Relaxed structures: Cd5Se4Te

In Cd5Se4Te, a fraction x of the Te atoms was replaced by S. Every composition used one cell of 20 atoms with 2 of these sites, and the atoms and the lattice relaxed.

Cd5Se4Te (F222), relaxed in PBE (VASP):
{"group": "F222", "cell": {"a": 6.294, "b": 6.296, "c": 31.332}, "sites": [["Cd", "4a", 0, 0, 0], ["Cd", "8g", 0, 0, 0.1942], ["Cd", "8g", 0, 0, 0.4031], ["Se", "8h", 0.25, 0.25, 0.1454], ["Se", "8h", 0.25, 0.25, 0.5485], ["Te", "4d", 0.25, 0.25, 0.75]]}

Cd5Se4S (F222), relaxed in PBE (VASP):
{"group": "F222", "cell": {"a": 6.148, "b": 6.15, "c": 30.717}, "sites": [["Cd", "4a", 0, 0, 0], ["Cd", "8g", 0, 0, 0.204], ["Cd", "8g", 0, 0, 0.3979], ["S", "4d", 0.25, 0.25, 0.75], ["Se", "8h", 0.25, 0.25, 0.1531], ["Se", "8h", 0.25, 0.25, 0.5511]]}
